Crystal record: Ga2Al5N4Bi3 (R3m)

This crystal was built from Ga2Al5P4Sb3 (R3m; itself made from AlP by substitution) by replacing Sb by Bi, then replacing P by N.

Method
r2SCAN: meta-GGA DFT, gave the structure
PBEsol: plane-wave DFT, relaxed for itself
PET-OMAD-S: machine-learned potential, relaxed for itself

Computing times, on virtual CPUs of a shared AMD EPYC server
Method | k-points | One run
r2SCAN | 10×10×10 | 2.6 min on 4 CPUs
PBEsol | 10×10×10 | 3.7 min on 1 CPU
HSE06 | 6×6×6 | 2.8 min on 8 CPUs
HSE12s+SOC | 6×6×6 | 8.5 min on 16 CPUs
PET-OMAD-S | n/a | under 1 s on 1 CPU
One run is the wall time to compute the 14-atom cell from scratch, at fixed geometry with those k-points, plus any analysis of its bands, orbitals and charges, which differs between methods.

An atom moved by 1.8 Å as the cell relaxed, so its bonds may not be those that it was built with. The cell's proportions changed by 54% as it relaxed. A machine-learned potential finds that this structure, once disturbed, distorts and gains at least 9 meV per atom. The density of states is a broadened average over interpolated bands, and can be 20% or more from the value at the Fermi level itself.

Structure
The crystal is trigonal (R3m). Its primitive cell in extended XYZ format, in Å:
14
Lattice="-1.5765 2.7306 0 1.5765 2.7306 0 1.5765 -0.9102 -28.9981" pbc="T T T"
Al 0 1.82 -4.885
Al 0 3.641 -7.389
Al 1.577 2.731 -9.885
Al 0 1.82 -16.125
Al 1.577 2.731 -24.99
N 0 1.82 -3.004
N 0 3.641 -5.495
N 1.577 2.731 -7.98
N 1.577 0.91 -16.626
Ga 1.577 2.731 -2.306
Ga 1.577 0.91 -18.695
Bi 0 1.82 -13.228
Bi 1.577 2.731 -22.112
Bi 0 1.82 -28.519

Properties
Method | Formation energy (eV/atom) | Volume per atom (Å³) | Density of states within 0.4 eV of E_F (states/eV per atom) | Highest phonon at Γ (cm⁻¹)
r2SCAN | −0.510 | 17.83 | 0.19 | n/a
PBEsol | −0.482 | 17.25 | 0.23 | 760
PET-OMAD-S | −0.497 | 17.22 | n/a | 730

It has no band gap in r2SCAN.

Stability
At 0 K, r2SCAN finds a vibration that is very soft or unstable.